Relaxed structures: BaMgGa3

Films of BaMgGa3 with (100) faces were cut to different thicknesses. Each has the bulk's composition, and bare surfaces. The in-plane lattice was held at the bulk's, and all atoms relaxed.

BaMgGa3 (I-4m2), relaxed in PBEsol:
{"group": "I-4m2", "cell": {"a": 4.503, "c": 11.35}, "sites": [["Ba", "2a", 0, 0, 0], ["Ga", "2c", 0, 0.5, 0.25], ["Ga", "4e", 0, 0, 0.3863], ["Mg", "2d", 0, 0.5, 0.75]]}

The (100) surface of BaMgGa3 (I-4m2), 6.8 Å film, relaxed in PBEsol:
15
Lattice="4.5025 0 0 0 11.3503 0 0 0 17.5025" pbc="T T F"
Ga 2.251 1.422 6.392
Ba 2.251 5.432 6.396
Ga 2.251 10.184 6.405
Mg 0 8.589 6.47
Ga 0 2.736 6.603
Mg 2.251 2.796 8.751
Ga 0 4.391 8.751
Ga 0 6.998 8.751
Ga 2.251 8.578 8.751
Ba 0 11.315 8.751
Ga 0 2.736 10.9
Mg 0 8.589 11.033
Ga 2.251 1.422 11.11
Ba 2.251 5.432 11.107
Ga 2.251 10.184 11.098

The (100) surface of BaMgGa3 (I-4m2), 6.8 Å film, relaxed in r2SCAN:
15
Lattice="4.5441 0 0 0 11.4649 0 0 0 17.5025" pbc="T T F"
Ga 2.272 1.429 6.408
Ba 2.272 5.478 6.354
Ga 2.272 10.283 6.371
Mg 0 8.698 6.495
Ga 0 2.755 6.58
Mg 2.272 2.843 8.751
Ga 0 4.421 8.751
Ga 0 7.059 8.751
Ga 2.272 8.664 8.751
Ba 0 11.447 8.751
Ga 0 2.755 10.923
Mg 0 8.698 11.008
Ga 2.272 1.429 11.095
Ba 2.272 5.478 11.149
Ga 2.272 10.283 11.131

The (100) surface of BaMgGa3 (I-4m2), 9.0 Å film, relaxed in PBEsol:
20
Lattice="4.5025 0 0 0 11.3503 0 0 0 19.7538" pbc="T T F"
Ba 2.251 5.31 6.347
Mg 0 8.704 6.304
Ga 2.251 10.238 6.423
Ga 2.251 1.455 6.526
Ga 0 2.704 6.658
Ga 0 6.96 8.419
Ga 2.251 8.583 8.576
Ga 0 4.348 8.697
Ba 0 11.344 8.829
Mg 2.251 2.78 8.977
Mg 0 8.456 10.777
Ba 2.251 5.669 10.925
Ga 2.251 10.024 11.056
Ga 0 2.908 11.178
Ga 2.251 1.285 11.335
Ga 2.251 8.379 13.096
Ga 0 7.13 13.228
Ga 0 4.563 13.331
Mg 2.251 3.029 13.45
Ba 0 10.985 13.407

The (100) surface of BaMgGa3 (I-4m2), 9.0 Å film, relaxed in r2SCAN:
20
Lattice="4.5441 0 0 0 11.4649 0 0 0 19.7538" pbc="T T F"
Ba 2.272 5.361 6.289
Mg 0 8.815 6.309
Ga 2.272 10.334 6.4
Ga 2.272 1.452 6.53
Ga 0 2.716 6.635
Ga 0 7.038 8.405
Ga 2.272 8.671 8.55
Ga 0 4.383 8.66
Ba 0 0.002 8.841
Mg 2.272 2.82 8.971
Mg 0 8.552 10.783
Ba 2.272 5.735 10.913
Ga 2.272 10.115 11.093
Ga 0 2.938 11.204
Ga 2.272 1.305 11.349
Ga 2.272 8.449 13.119
Ga 0 7.184 13.224
Mg 2.272 3.083 13.445
Ga 0 4.602 13.353
Ba 0 11.094 13.465

The (100) surface of BaMgGa3 (I-4m2), 11.3 Å film, relaxed in PBEsol:
25
Lattice="4.5025 0 0 0 11.3503 0 0 0 22.0051" pbc="T T F"
Mg 0 8.604 6.287
Ba 2.251 5.41 6.358
Ga 2.251 10.17 6.373
Ga 2.251 1.425 6.479
Ga 0 2.759 6.668
Ga 0 7.029 8.554
Ga 2.251 8.57 8.64
Ga 0 4.424 8.732
Ba 0 11.271 8.731
Mg 2.251 2.83 8.854
Ga 2.251 1.201 11.003
Ga 0 2.836 11.003
Ba 2.251 5.759 11.003
Mg 0 8.467 11.003
Ga 2.251 9.982 11.003
Mg 2.251 2.83 13.151
Ga 0 4.424 13.273
Ba 0 11.271 13.274
Ga 2.251 8.57 13.366
Ga 0 7.029 13.451
Ga 0 2.759 15.337
Ga 2.251 1.425 15.526
Ba 2.251 5.41 15.647
Ga 2.251 10.17 15.632
Mg 0 8.604 15.718

The (100) surface of BaMgGa3 (I-4m2), 11.3 Å film, relaxed in r2SCAN:
25
Lattice="4.5441 0 0 0 11.4649 0 0 0 22.0051" pbc="T T F"
Ba 2.272 5.46 6.297
Mg 0 8.713 6.284
Ga 2.272 10.263 6.338
Ga 2.272 1.423 6.467
Ga 0 2.771 6.639
Ga 0 7.098 8.533
Ga 2.272 8.655 8.622
Ga 0 4.457 8.701
Ba 0 11.391 8.727
Mg 2.272 2.865 8.835
Ga 2.272 1.235 11.003
Ga 0 2.877 11.003
Ba 2.272 5.821 11.003
Mg 0 8.567 11.003
Ga 2.272 10.084 11.003
Mg 2.272 2.865 13.17
Ga 0 4.457 13.304
Ba 0 11.391 13.278
Ga 2.272 8.655 13.383
Ga 0 7.098 13.472
Ga 0 2.771 15.366
Ga 2.272 1.423 15.538
Ba 2.272 5.46 15.708
Mg 0 8.713 15.721
Ga 2.272 10.263 15.667

The (100) surface of BaMgGa3 (I-4m2), 13.5 Å film, relaxed in PBEsol:
30
Lattice="4.5025 0 0 0 11.3503 0 0 0 24.2564" pbc="T T F"
Ba 2.251 5.381 6.332
Mg 0 8.641 6.266
Ga 2.251 10.184 6.426
Ga 2.251 1.42 6.477
Ga 0 2.733 6.611
Ga 0 7.005 8.457
Ga 2.251 8.594 8.639
Ga 0 4.385 8.679
Mg 2.251 2.815 8.849
Ba 0 11.332 8.772
Ba 2.251 5.681 10.928
Mg 0 8.48 10.873
Ga 0 2.837 11.03
Ga 2.251 10.034 11.042
Ga 2.251 1.281 11.102
Ga 0 4.359 13.214
Ga 0 6.956 13.154
Ga 2.251 8.513 13.226
Ba 0 0.005 13.328
Mg 2.251 2.805 13.384
Mg 0 8.49 15.407
Ba 2.251 5.657 15.485
Ga 0 2.919 15.618
Ga 2.251 10.06 15.578
Ga 2.251 1.33 15.8
Ga 2.251 8.408 17.645
Ga 0 4.509 17.83
Ga 0 7.095 17.779
Ba 0 11.056 17.925
Mg 2.251 2.966 17.99

The (100) surface of BaMgGa3 (I-4m2), 13.5 Å film, relaxed in r2SCAN:
30
Lattice="4.5441 0 0 0 11.4649 0 0 0 24.2564" pbc="T T F"
Mg 0 8.75 6.249
Ba 2.272 5.43 6.257
Ga 2.272 10.28 6.385
Ga 2.272 1.417 6.457
Ga 0 2.742 6.574
Ga 0 7.075 8.417
Ga 0 4.417 8.63
Ga 2.272 8.681 8.605
Mg 2.272 2.85 8.824
Ba 0 11.452 8.757
Ba 2.272 5.742 10.912
Mg 0 8.571 10.86
Ga 0 2.873 11.029
Ga 2.272 10.131 11.039
Ga 2.272 1.308 11.097
Ga 0 4.398 13.217
Ga 0 7.041 13.16
Ga 2.272 8.606 13.227
Ba 0 0.01 13.344
Mg 2.272 2.838 13.396
Mg 0 8.583 15.433
Ba 2.272 5.719 15.499
Ga 2.272 10.15 15.626
Ga 0 2.948 15.651
Ga 2.272 1.343 15.84
Ga 2.272 8.475 17.682
Ga 0 7.15 17.799
Ga 0 4.547 17.872
Mg 2.272 3.018 18.007
Ba 0 11.162 18
